Relaxed structures: Ba5Mg4In4

Films of Ba5Mg4In4 with (101) faces were cut to different thicknesses. Each has the bulk's composition, and bare surfaces. Indices refer to the conventional cell of the ordered crystal (I4/m). The in-plane lattice was held at the bulk's, and all atoms relaxed.

Ba5Mg4In4 (started in C2/m), relaxed in PBEsol (doubtful: it relaxed to a cell whose proportions differ from the given one's by over 8%):
{"group": "I4/m", "cell": {"a": 13.203, "c": 5.03}, "sites": [["Ba", "2a", 0, 0, 0], ["Ba", "8h", 0.1418, 0.7931, 0.5], ["In", "8h", 0.0443, 0.2696, 0], ["Mg", "8h", 0.0624, 0.3962, 0.5]]}

The (101) surface of Ba5Mg4In4 (C2/m), 4.7 Å film, relaxed in r2SCAN:
13
Lattice="9.8304 -0.001 0 -0.666 9.8056 0 0 0 17.1134" pbc="T T F"
Ba 0.27 3.147 6.669
Ba 6.177 7.465 6.85
Mg 3.693 4.51 7.351
Mg 6.145 2.484 7.522
In 8.28 0.544 8.045
In 3.416 1.851 8.318
Ba 0.664 8.563 8.557
In 8.408 5.468 8.796
In 3.544 6.775 9.069
Mg 5.679 4.836 9.591
Mg 8.132 2.809 9.762
Ba 4.982 9.66 10.264
Ba 1.724 4.173 10.444

The (101) surface of Ba5Mg4In4 (C2/m), 4.7 Å film, relaxed in PBEsol:
13
Lattice="9.6688 -0.0028 0 -0.6568 9.6443 0 0 0 17.1134" pbc="T T F"
Ba 0.26 3.066 6.699
Ba 6.047 7.266 6.857
Mg 3.579 4.496 7.337
Mg 6.091 2.538 7.459
In 8.127 0.477 7.987
In 3.383 1.829 8.334
Ba 0.652 8.422 8.557
In 8.245 5.368 8.779
In 3.502 6.719 9.126
Mg 5.538 4.659 9.655
Mg 8.05 2.701 9.776
Ba 4.925 9.575 10.257
Ba 1.7 4.134 10.415

The (101) surface of Ba5Mg4In4 (C2/m), 9.4 Å film, relaxed in r2SCAN:
26
Lattice="9.8304 -0.001 0 -0.666 9.8056 0 0 0 21.8134" pbc="T T F"
Mg 5.769 4.25 6.847
Ba 6.029 7.903 6.83
Ba 0.358 2.964 7.167
In 3.337 5.575 7.51
Ba 0.666 7.958 7.673
In 8.062 5.446 8.3
Mg 6.421 1.868 8.493
In 3.64 2.66 8.648
In 8.549 0.146 9.173
Mg 5.438 5.168 9.749
Mg 8.168 3.387 10.409
Ba 4.329 8.802 10.393
Ba 1.798 5.085 10.622
Ba 1.526 0.993 11.191
Mg 4.987 2.69 11.405
Ba 8.16 7.08 11.42
Mg 7.717 0.909 12.064
In 4.606 5.931 12.64
In 9.514 3.416 13.166
Mg 6.734 4.208 13.32
In 5.092 0.63 13.513
Ba 1.992 7.925 14.14
In -0.013 0.502 14.303
Ba 2.966 3.113 14.646
Mg 7.386 1.827 14.966
Ba 6.459 7.979 14.983

The (101) surface of Ba5Mg4In4 (C2/m), 9.4 Å film, relaxed in PBEsol:
26
Lattice="9.6688 -0.0028 0 -0.6568 9.6443 0 0 0 21.8134" pbc="T T F"
Mg 5.746 4.189 6.864
Ba 5.923 7.798 6.871
Ba 0.327 2.921 7.222
In 3.27 5.46 7.517
Ba 0.724 7.899 7.708
In 7.979 5.449 8.346
Mg 6.315 1.782 8.489
In 3.554 2.584 8.665
In 8.448 0.097 9.21
Mg 5.348 5.134 9.755
Mg 8.043 3.332 10.414
Ba 4.238 8.656 10.368
Ba 1.739 4.994 10.584
Ba 1.529 0.983 11.229
Mg 4.894 2.642 11.4
Ba 8.043 6.963 11.445
Mg 7.589 0.84 12.058
In 4.489 5.877 12.604
In 9.383 3.39 13.148
Mg 6.622 4.192 13.324
In 4.958 0.526 13.468
Ba 1.888 7.723 14.105
In -0.002 0.517 14.296
Ba 2.941 3.056 14.592
Mg 7.191 1.785 14.95
Ba 6.357 7.82 14.942

The (101) surface of Ba5Mg4In4 (C2/m), 14.1 Å film, relaxed in r2SCAN:
39
Lattice="9.8304 -0.001 0 -0.666 9.8056 0 0 0 26.5134" pbc="T T F"
Ba 6.276 8.171 6.727
Mg 4.073 3.968 6.851
Ba 0.138 2.933 6.966
In 3.399 6.611 7.596
Ba 0.59 8.564 7.907
Mg 6.34 2.312 8.259
In 8.219 5.572 8.295
In 3.424 1.748 8.551
Mg 5.507 5.214 9.3
In 8.407 0.639 9.479
Ba 1.836 4.746 10.049
Ba 4.544 8.852 10.21
Mg 8.11 3.496 10.567
Mg 5.048 2.631 11.242
Ba 7.992 7.122 11.53
Ba 1.441 1.217 11.689
In 4.865 5.436 12.176
Mg 7.662 0.994 12.648
In -0.136 4.186 13.057
Ba 1.994 7.32 13.257
In 4.79 0.649 13.457
Mg 6.822 3.84 13.866
In 8.954 9.204 14.338
Ba 3.213 3.618 14.825
Ba 5.827 7.518 14.983
Mg 9.436 2.203 15.271
Mg 6.375 1.338 15.946
Ba 9.274 5.787 16.303
Ba 2.818 0.089 16.464
In 6.077 4.195 17.034
Mg 8.312 9.426 17.214
In 1.23 3.087 17.962
In 5.6 9.068 18.219
Mg 8.145 2.522 18.255
Ba 3.398 6.077 18.607
In 0.589 8.03 18.917
Ba 4.516 1.902 19.548
Mg 0.581 0.867 19.663
Ba 7.543 6.469 19.786

The (101) surface of Ba5Mg4In4 (C2/m), 14.1 Å film, relaxed in PBEsol:
39
Lattice="9.6688 -0.0028 0 -0.6568 9.6443 0 0 0 26.5134" pbc="T T F"
Ba 6.197 8.116 6.845
Mg 3.933 3.872 6.91
Ba 0.096 2.821 7.072
In 3.343 6.543 7.65
Ba 0.567 8.436 8.007
Mg 6.219 2.241 8.298
In 8.138 5.516 8.348
In 3.322 1.659 8.628
Mg 5.433 5.149 9.312
In 8.274 0.601 9.576
Ba 1.799 4.658 10.049
Ba 4.475 8.69 10.255
Mg 7.987 3.444 10.601
Mg 4.932 2.575 11.253
Ba 7.847 7.009 11.563
Ba 1.417 1.217 11.736
In 4.758 5.368 12.168
Mg 7.525 0.947 12.657
In -0.096 4.16 13.056
Ba 1.96 7.2 13.257
In 4.673 0.594 13.458
Mg 6.72 3.805 13.856
In 8.831 9.028 14.345
Ba 3.16 3.538 14.777
Ba 5.741 7.387 14.95
Mg 9.313 2.177 15.261
Mg 6.258 1.308 15.912
Ba 9.114 5.706 16.259
Ba 2.778 0.096 16.465
In 5.971 4.151 16.938
Mg 8.156 9.247 17.201
In 1.255 3.096 17.886
Mg 8.026 2.511 18.215
In 5.45 8.88 18.165
Ba 3.353 5.963 18.506
In 0.577 7.856 18.863
Ba 4.481 1.933 19.441
Mg 0.644 0.883 19.604
Ba 7.391 6.28 19.668
